Relaxed structures: ZrMoO5

In ZrMoO5, a fraction x of the Zr atoms was replaced by Hf. Every composition used one cell of 14 atoms with 2 of these sites, and the atoms and the lattice relaxed.

ZrMoO5 (C2/c), relaxed in PBEsol:
{"group": "C2/c", "cell": {"a": 8.083, "b": 8.633, "c": 7.798, "beta": 117.43}, "sites": [["Mo", "4e", 0, 0.3644, 0.75], ["O", "4e", 0, 0.0461, 0.25], ["O", "8f", 0.01, 0.242, 0.5738], ["O", "8f", 0.202, 0.4805, 0.8579], ["Zr", "4a", 0, 0, 0]]}

ZrMoO5 (C2/c), relaxed in r2SCAN+D3(BJ):
{"group": "C2/c", "cell": {"a": 8.287, "b": 7.793, "c": 7.797, "beta": 119.38}, "sites": [["Mo", "4e", 0, 0.4018, 0.25], ["O", "4e", 0, 0.0522, 0.75], ["O", "8f", 0.0213, 0.2681, 0.4428], ["O", "8f", 0.2031, 0.4743, 0.8396], ["Zr", "4a", 0, 0, 0]]}

ZrMoO5 (C2/c), relaxed in HSE06 (doubtful: it relaxed to a cell whose proportions differ from the given one's by over 8%):
{"group": "C2/c", "cell": {"a": 8.017, "b": 8.782, "c": 7.778, "beta": 116.86}, "sites": [["Mo", "4e", 0, 0.3583, 0.75], ["O", "4e", 0, 0.0446, 0.25], ["O", "8f", 0.0172, 0.239, 0.5784], ["O", "8f", 0.2005, 0.4718, 0.8618], ["Zr", "4a", 0, 0, 0]]}

HfZrMo2O10 (P-1), relaxed in r2SCAN+D3(BJ):
{"group": "P-1", "cell": {"a": 5.659, "b": 5.693, "c": 7.778, "alpha": 68.84, "beta": 69.3, "gamma": 86.62}, "sites": [["Hf", "1b", 0, 0, 0.5], ["Mo", "2i", 0.4032, 0.6015, 0.7488], ["O", "2i", 0.0541, 0.9496, 0.2492], ["O", "2i", 0.2504, 0.7121, 0.9423], ["O", "2i", 0.2678, 0.3199, 0.3425], ["O", "2i", 0.288, 0.759, 0.5562], ["O", "2i", 0.3224, 0.2751, 0.8375], ["Zr", "1a", 0, 0, 0]]}

HfMoO5 (C2/c), relaxed in PBEsol (doubtful: it relaxed to a cell whose proportions differ from the given one's by over 8%):
{"group": "C2/c", "cell": {"a": 8.017, "b": 8.614, "c": 7.766, "beta": 117.24}, "sites": [["Hf", "4a", 0, 0, 0], ["Mo", "4e", 0, 0.363, 0.75], ["O", "4e", 0, 0.0471, 0.25], ["O", "8f", 0.0128, 0.2399, 0.5748], ["O", "8f", 0.2031, 0.4795, 0.8604]]}

HfMoO5 (C2/c), relaxed in r2SCAN+D3(BJ):
{"group": "C2/c", "cell": {"a": 8.232, "b": 7.786, "c": 7.759, "beta": 119.39}, "sites": [["Hf", "4a", 0, 0, 0], ["Mo", "4e", 0, 0.3996, 0.25], ["O", "4e", 0, 0.0524, 0.75], ["O", "8f", 0.0206, 0.2653, 0.4431], ["O", "8f", 0.2044, 0.4763, 0.8407]]}

HfMoO5 (C2/c), relaxed in HSE06 (doubtful: it relaxed to a cell whose proportions differ from the given one's by over 8%):
{"group": "C2/c", "cell": {"a": 7.98, "b": 8.72, "c": 7.762, "beta": 116.86}, "sites": [["Hf", "4a", 0, 0, 0], ["Mo", "4e", 0, 0.3587, 0.75], ["O", "4e", 0, 0.0457, 0.25], ["O", "8f", 0.0177, 0.2385, 0.5785], ["O", "8f", 0.2014, 0.4729, 0.8627]]}
